Relaxed structures: MoN

In MoN, one Mo atom in 16 (site 2 of 2) was replaced by In, W or Bi. All runs used one cell of 32 atoms, in which the atoms and the lattice relaxed.

W substituting for Mo (site 2 of 2) in MoN (P63/mmc), 1 in 16, relaxed in PBE (VASP):
{"group": "P-3m1", "cell": {"a": 5.722, "c": 11.42}, "sites": [["Mo", "1a", 0, 0, 0], ["Mo", "2c", 0, 0, 0.2491], ["Mo", "3e", 0, 0.5, 0], ["Mo", "3f", 0, 0.5, 0.5], ["Mo", "6i", 0.0006, 0.5003, 0.7502], ["N", "2d", "1/3", "2/3", 0.6296], ["N", "2d", "1/3", "2/3", 0.8708], ["N", "6i", 0.1656, 0.3311, 0.371], ["N", "6i", 0.1668, 0.3337, 0.1291], ["W", "1b", 0, 0, 0.5]]}
